Relaxed structures: ZnTiO3

In ZnTiO3, a fraction x of the Zn atoms was replaced by Mg. Every composition used one cell of 10 atoms with 2 of these sites, and the atoms and the lattice relaxed.

ZnTiO3 (R-3), relaxed in vdW-DF3-opt1 (Quantum ESPRESSO):
{"group": "R-3", "cell": {"a": 5.076, "c": 13.842}, "sites": [["O", "18f", 0.0165, 0.646, 0.9208], ["Ti", "6c", 0, 0, 0.3538], ["Zn", "6c", 0, 0, 0.1386]]}

ZnTiO3 (R-3), relaxed in PBEsol+U (VASP):
{"group": "R-3", "cell": {"a": 5.076, "c": 13.725}, "sites": [["O", "18f", 0.0138, 0.7008, 0.2531], ["Ti", "6c", 0, 0, 0.3508], ["Zn", "6c", 0, 0, 0.1394]]}

MgZnTi2O6 (R3), relaxed in PBEsol (Quantum ESPRESSO):
{"group": "R3", "cell": {"a": 5.054, "c": 13.866}, "sites": [["Mg", "3a", 0, 0, 0.1448], ["O", "9b", 0.0175, 0.3734, 0.9194], ["O", "9b", 0.0362, 0.6859, 0.4116], ["Ti", "3a", 0, 0, 0.3553], ["Ti", "3a", 0, 0, 0.6461], ["Zn", "3a", 0, 0, 0.8607]]}

MgZnTi2O6 (R3), relaxed in vdW-DF3-opt1 (Quantum ESPRESSO):
{"group": "R3", "cell": {"a": 5.063, "c": 13.875}, "sites": [["Mg", "3a", 0, 0, 0.8551], ["O", "9b", 0.0168, 0.6489, 0.9218], ["O", "9b", 0.0407, 0.3509, 0.4142], ["Ti", "3a", 0, 0, 0.3538], ["Ti", "3a", 0, 0, 0.6445], ["Zn", "3a", 0, 0, 0.1387]]}

MgZnTi2O6 (R3), relaxed in PBEsol+U (VASP):
{"group": "R3", "cell": {"a": 5.081, "c": 13.831}, "sites": [["Mg", "3a", 0, 0, 0.8563], ["O", "9b", 0.0171, 0.7044, 0.2541], ["O", "9b", 0.0356, 0.3542, 0.4143], ["Ti", "3a", 0, 0, 0.3509], ["Ti", "3a", 0, 0, 0.6482], ["Zn", "3a", 0, 0, 0.1394]]}

MgZnTi2O6 (R3), relaxed in HSE06 (VASP):
{"group": "R3", "cell": {"a": 5.056, "c": 13.907}, "sites": [["Mg", "3a", 0, 0, 0.8551], ["O", "9b", 0.0161, 0.6477, 0.9224], ["O", "9b", 0.0427, 0.3505, 0.4135], ["Ti", "3a", 0, 0, 0.3534], ["Ti", "3a", 0, 0, 0.6451], ["Zn", "3a", 0, 0, 0.1388]]}

MgTiO3 (R-3), relaxed in vdW-DF3-opt1 (Quantum ESPRESSO):
{"group": "R-3", "cell": {"a": 5.056, "c": 13.867}, "sites": [["Mg", "6c", 0, 0, 0.145], ["O", "18f", 0.018, 0.3718, 0.9199], ["Ti", "6c", 0, 0, 0.3558]]}

MgTiO3 (R-3), relaxed in PBEsol+U (VASP):
{"group": "R-3", "cell": {"a": 5.092, "c": 13.891}, "sites": [["Mg", "6c", 0, 0, 0.1437], ["O", "18f", 0.0182, 0.706, 0.2532], ["Ti", "6c", 0, 0, 0.352]]}
